Relaxed structures: InGa3TeSe3

Shear strain was applied to InGa3TeSe3 between [1-100] and [11-20]. The strain is the decrease of the right angle between them, in hundredths of a radian. Indices refer to the conventional cell of the ordered crystal (P3m1). Only the atoms relaxed in the strained cells.

InGa3TeSe3 (P3m1), +1.2% shear strain between [1-100] and [11-20], relaxed in PBE+D3(BJ):
8
Lattice="3.405 1.9794 0 -3.3815 1.9387 0 0 0 16.2244" pbc="T T T"
Ga 0 0.01 1.335
Se 1.143 1.97 2.455
Te -1.119 1.941 5.636
Ga 1.143 1.966 6.985
Ga 1.143 1.959 9.425
Se -1.119 1.939 10.534
Se 1.143 1.969 13.591
In 0 0.014 14.935

InGa3TeSe3 (P3m1), +2.4% shear strain between [1-100] and [11-20], relaxed in PBE+D3(BJ):
8
Lattice="3.4167 1.9998 0 -3.3697 1.9184 0 0 0 16.2244" pbc="T T T"
Ga 0 0.021 1.335
Se 1.155 1.981 2.455
Te -1.107 1.923 5.636
Ga 1.155 1.972 6.985
Ga 1.154 1.959 9.425
Se -1.107 1.919 10.534
Se 1.154 1.978 13.591
In -0.001 0.028 14.935

InGa3TeSe3 (P3m1), +3.6% shear strain between [1-100] and [11-20], relaxed in PBE+D3(BJ):
8
Lattice="3.4285 2.0202 0 -3.358 1.898 0 0 0 16.2244" pbc="T T T"
Ga -0.002 0.049 1.335
Se 1.166 2.009 2.455
Te -1.094 1.889 5.636
Ga 1.167 1.961 6.985
Ga 1.167 1.942 9.426
Se -1.094 1.882 10.535
Se 1.166 2.005 13.591
In -0.002 0.06 14.935
